Mg6ZnAl (Pm-3)

The starting structure is a calculated one from the Alexandria database (agm003767236).

How was it computed?
We optimised the atoms and lattice with plane-wave r2SCAN in our DFT code, keeping the symmetry. For comparison we relaxed it with the hybrid HSE06 (our DFT code) and PBEsol (our DFT code).

Computing times, on virtual CPUs of a shared AMD EPYC server
Method | k-points | One run
r2SCAN (our DFT code) | 7×7×7 | 30 s on 1 CPU
PBEsol (our DFT code) | 7×7×7 | 20 s on 1 CPU
MS-PBEl (VASP) | 7×7×7 | not given
r2SCAN+D3(BJ) (GPAW) | 7×7×7 | not given
N12-SX (VASP) | 6×6×6 | not given
HSE06 (our DFT code) | 6×6×6 | 32 s on 4 CPUs
One run is the wall time to compute the 8-atom cell from scratch, at fixed geometry with those k-points, plus any analysis of its bands, orbitals and charges, which differs between methods. N12-SX (VASP) takes its exact exchange from every second k-point along each axis.

The resistivity is only the part that phonons cause in a perfect, ordered crystal, by the Boltzmann equation with harmonic phonons and no thermal expansion. In tests, half of 74 compounds measured 1.1 to 2 times r2SCAN's value, or 1.2 to 2.1 times PBEsol's, in part from their defects. A quarter measured more, carbides often several times as much, and a few about a third less than was computed. HSE06 tends to make a metal's bands too wide and its moments too large, so a GGA is often nearer to measurement. The density of states is a broadened average over interpolated bands, and can be 20% or more from the value at the Fermi level itself.

What does the calculation predict?
Property | r2SCAN | HSE06 | PBEsol
Formation energy (eV/atom) | 0.020 | 0.011 | 0.019
Volume per atom (Å³) | 20.36 | 20.82 | 20.32
Resistivity from phonons at 300 K (mean over directions), in μΩ cm | 12.2 | n/a | 12.1
Bulk modulus (GPa) | n/a | 43 | 44
Density of states at E_F (states/eV per atom) | 0.30 | 0.27 | 0.32

It has no band gap in r2SCAN. It has none in N12-SX or HSE06 either. With 9×9×9 k-points in place of 7×7×7, r2SCAN gives a density of states at E_F of 0.33 states/eV per atom.

What is known of its stability?
At 0 K, r2SCAN finds no imaginary vibration in a supercell of 64 atoms.

Where are the atoms?
The crystal is cubic (Pm-3). Its primitive cell in extended XYZ format, in Å:
8
Lattice="5.4615 0 0 0 5.4615 0 0 0 5.4615" pbc="T T T"
Mg 1.36 0 2.731
Mg 4.101 0 2.731
Mg 2.731 1.36 0
Mg 2.731 4.101 0
Mg 0 2.731 1.36
Mg 0 2.731 4.101
Al 2.731 2.731 2.731
Zn 0 0 0